Relaxed structures: LaAuAl

One point defect at a time was put into LaAuAl: La vacancy (12-fold site); La-on-Au antisite. The perfect cell has 24 atoms. Its lattice was held, and the atoms relaxed.

LaAuAl (Imm2), relaxed in PBEsol:
{"group": "Imm2", "cell": {"a": 4.611, "b": 7.628, "c": 7.754}, "sites": [["Al", "4d", 0, 0.3144, 0.7028], ["Au", "4d", 0, 0.2146, 0.3715], ["La", "2a", 0, 0, 0.9959], ["La", "2b", 0, 0.5, 0.0777]]}

A neutral La vacancy (12-fold site) in LaAuAl (Imm2), 24-atom cell, relaxed in r2SCAN:
{"group": "Fmm2", "cell": {"a": 9.298, "b": 15.433, "c": 15.833}, "sites": [["Al", "8c", 0, 0.1528, 0.6474], ["Al", "8c", 0, 0.1568, 0.1446], ["Al", "16e", 0.2335, 0.09, 0.9031], ["Au", "8c", 0, 0.1099, 0.811], ["Au", "8c", 0, 0.111, 0.3148], ["Au", "16e", 0.2486, 0.14, 0.564], ["La", "4a", 0, 0, 0.4949], ["La", "8b", 0.25, 0.25, 0.2515], ["La", "8c", 0, 0.2481, 0.9645], ["La", "8d", 0.2405, 0, 0.2111]]}

A neutral La vacancy (12-fold site) in LaAuAl (Imm2), 24-atom cell, relaxed in PBEsol:
{"group": "Fmm2", "cell": {"a": 9.223, "b": 15.255, "c": 15.508}, "sites": [["Al", "8c", 0, 0.1544, 0.6484], ["Al", "8c", 0, 0.1573, 0.1454], ["Al", "16e", 0.2364, 0.0899, 0.9032], ["Au", "8c", 0, 0.104, 0.8109], ["Au", "8c", 0, 0.1064, 0.3151], ["Au", "16e", 0.2481, 0.1448, 0.564], ["La", "4a", 0, 0, 0.4993], ["La", "8b", 0.25, 0.25, 0.2548], ["La", "8c", 0, 0.2478, 0.9606], ["La", "8d", 0.2398, 0, 0.2072]]}

A neutral La-on-Au antisite in LaAuAl (Imm2), 24-atom cell, relaxed in r2SCAN:
24
Lattice="4.6491 -7.7166 0 4.6491 7.7166 0 4.6491 0 7.9166" pbc="T T T"
La 4.649 0.074 0.142
La 9.298 0.014 0.155
Au 2.336 -2.17 0.991
Au 6.963 -2.17 0.991
Au 2.342 2.249 1.049
Au 6.957 2.249 1.049
Al 4.649 -5.183 2.203
Al 4.649 -2.379 2.327
Al 4.649 2.474 2.368
Al 4.649 5.347 2.358
La 2.605 -0.034 3.241
La 6.693 -0.034 3.241
La 6.937 -3.835 3.971
La 7.01 3.881 3.971
La 9.298 0.87 4.795
Au 9.298 -1.973 4.948
Au 4.649 -1.71 5.042
Au 4.649 1.812 4.988
Al 6.988 -1.343 6.29
Al 11.608 -1.343 6.29
Al 6.84 1.529 6.409
Al 11.756 1.529 6.409
La 9.298 -3.77 7.344
La 9.298 3.915 7.389

A neutral La-on-Au antisite in LaAuAl (Imm2), 24-atom cell, relaxed in PBEsol:
24
Lattice="4.6113 -7.6277 0 4.6113 7.6277 0 4.6113 0 7.7539" pbc="T T T"
La 4.611 0.035 0.138
La 9.223 -0.052 0.163
Au 2.33 -2.231 0.965
Au 6.893 -2.231 0.965
Au 2.336 2.248 1.049
Au 6.887 2.248 1.049
Al 4.611 -5.09 2.05
Al 4.611 -2.362 2.309
Al 4.611 5.19 2.321
Al 4.611 2.389 2.358
La 2.471 -0.071 3.158
La 6.751 -0.071 3.158
La 6.889 -3.822 3.946
La 6.945 3.806 3.946
La 9.223 1.212 4.71
Au 9.223 -1.727 4.808
Au 4.611 -1.621 4.917
Au 4.611 1.629 4.888
Al 6.933 -1.32 6.16
Al 11.512 -1.32 6.16
Al 6.752 1.504 6.335
Al 11.693 1.504 6.335
La 9.223 -3.69 7.058
La 9.223 3.845 7.204
